Relaxed structures: ZnPb3

The crystal structure of ZnPb3 was changed from Fm-3m to I4/mmm or P63/mmc. The composition was held, and the atoms and the lattice relaxed within each structure's symmetry.

ZnPb3 (Fm-3m), unstable to distortion according to a learned potential, relaxed in PBE (VASP):
{"group": "Fm-3m", "cell": {"a": 7.717}, "sites": [["Pb", "4b", 0, 0, 0.5], ["Pb", "8c", 0.25, 0.25, 0.25], ["Zn", "4a", 0, 0, 0]]}

ZnPb3 (I4/mmm), unstable to distortion according to a learned potential, relaxed in PBE (VASP):
{"group": "I4/mmm", "cell": {"a": 4.832, "c": 9.841}, "sites": [["Pb", "2b", 0, 0, 0.5], ["Pb", "4d", 0, 0.5, 0.25], ["Zn", "2a", 0, 0, 0]]}

ZnPb3 (P63/mmc), unstable to distortion according to a learned potential, relaxed in PBE (VASP):
{"group": "P6_3/mmc", "cell": {"a": 6.832, "c": 5.66}, "sites": [["Pb", "6h", 0.1699, 0.3397, 0.25], ["Zn", "2d", "1/3", "2/3", 0.75]]}
